Relaxed structures: Pd3Ag

Films of Pd3Ag were cut with (111) or (311) faces. Each has the bulk's composition, and bare surfaces. The in-plane lattice was held at the bulk's, and all atoms relaxed.

Pd3Ag (Pm-3m), relaxed in r2SCAN:
{"group": "Pm-3m", "cell": {"a": 3.952}, "sites": [["Ag", "1a", 0, 0, 0], ["Pd", "3c", 0, 0.5, 0.5]]}

The (111) surface of Pd3Ag (Pm-3m), 11.3 Å film, relaxed in r2SCAN:
20
Lattice="5.5881 0 0 -2.7941 4.8395 0 0 0 22.0424" pbc="T T F"
Ag 2.794 1.613 6.372
Pd 0 1.607 6.507
Pd -1.403 4.036 6.507
Pd 1.403 4.036 6.507
Pd 1.407 0.812 8.748
Pd 4.181 0.812 8.748
Pd 2.794 3.215 8.748
Ag 0 3.226 8.758
Ag 0 0 11.021
Pd 2.794 0 11.021
Pd -1.397 2.42 11.021
Pd 1.397 2.42 11.021
Pd 0 1.625 13.294
Ag 2.794 1.613 13.285
Pd -1.387 4.027 13.294
Pd 1.387 4.027 13.294
Pd 1.391 0.803 15.536
Pd 4.197 0.803 15.536
Pd 2.794 3.233 15.536
Ag 0 3.226 15.67

The (111) surface of Pd3Ag (Pm-3m), 11.3 Å film, relaxed in PBEsol:
20
Lattice="5.5373 0 0 -2.7687 4.7955 0 0 0 22.0424" pbc="T T F"
Ag 2.769 1.598 6.414
Pd 0 1.592 6.547
Pd -1.39 4 6.547
Pd 1.39 4 6.547
Pd 1.394 0.805 8.768
Pd 4.143 0.805 8.768
Ag 0 3.197 8.779
Pd 2.769 3.186 8.768
Ag 0 0 11.021
Pd 2.769 0 11.021
Pd -1.384 2.398 11.021
Pd 1.384 2.398 11.021
Pd 0 1.61 13.275
Ag 2.769 1.598 13.264
Pd -1.375 3.991 13.275
Pd 1.375 3.991 13.275
Pd 1.379 0.796 15.495
Pd 4.159 0.796 15.495
Pd 2.769 3.204 15.495
Ag 0 3.197 15.629

The (311) surface of Pd3Ag (Pm-3m), 10.6 Å film, relaxed in r2SCAN:
36
Lattice="5.5881 0 0 -2.7941 9.2669 0 0 0 22.4445" pbc="T T F"
Ag 0 6.751 6.467
Pd 1.384 2.085 6.578
Pd 4.205 2.085 6.578
Pd 2.794 6.872 6.573
Ag 2.794 4.278 7.498
Pd 0 4.212 7.633
Pd -1.387 8.895 7.644
Pd 1.387 8.895 7.644
Pd -1.392 6.322 8.839
Pd 1.392 6.322 8.839
Ag 0 1.689 8.894
Pd 2.794 1.716 8.88
Pd 1.407 3.814 10.009
Pd 4.182 3.814 10.009
Ag 0 8.424 10.04
Pd 2.794 8.42 10.044
Pd 1.397 1.264 11.222
Pd 4.191 1.264 11.222
Pd 0 5.897 11.222
Ag 2.794 5.897 11.222
Ag 0 3.37 12.404
Pd 2.794 3.374 12.401
Pd -1.407 7.981 12.436
Pd 1.407 7.981 12.436
Pd 0 0.812 13.564
Ag 2.794 0.839 13.55
Pd -1.392 5.472 13.605
Pd 1.392 5.472 13.605
Pd 1.387 2.899 14.8
Pd 4.201 2.899 14.8
Pd 0 7.582 14.812
Ag 2.794 7.517 14.946
Pd 1.41 0.443 15.867
Pd 4.178 0.443 15.867
Pd 2.794 4.922 15.872
Ag 0 5.043 15.977

The (311) surface of Pd3Ag (Pm-3m), 10.6 Å film, relaxed in PBEsol:
36
Lattice="5.5373 0 0 -2.7687 9.1826 0 0 0 22.4445" pbc="T T F"
Ag 0 6.687 6.511
Pd 1.374 2.069 6.619
Pd 4.164 2.069 6.619
Pd 2.769 6.808 6.625
Ag 2.769 4.235 7.54
Pd 0 4.171 7.67
Pd -1.375 8.811 7.678
Pd 1.375 8.811 7.678
Ag 0 1.67 8.913
Pd 2.769 1.695 8.897
Pd -1.378 6.26 8.864
Pd 1.378 6.26 8.864
Pd 1.394 3.774 10.022
Pd 4.144 3.774 10.022
Ag 0 8.346 10.051
Pd 2.769 8.341 10.053
Pd 1.384 1.252 11.222
Pd 4.153 1.252 11.222
Pd 0 5.843 11.222
Ag 2.769 5.843 11.222
Ag 0 3.341 12.394
Pd 2.769 3.346 12.392
Pd -1.394 7.913 12.422
Pd 1.394 7.913 12.422
Pd 0 0.809 13.547
Ag 2.769 0.835 13.532
Pd -1.378 5.427 13.581
Pd 1.378 5.427 13.581
Pd 1.375 2.876 14.767
Pd 4.163 2.876 14.767
Pd 0 7.516 14.774
Ag 2.769 7.452 14.905
Pd 1.395 0.435 15.825
Pd 4.142 0.435 15.825
Pd 2.769 4.879 15.819
Ag 0 5 15.934
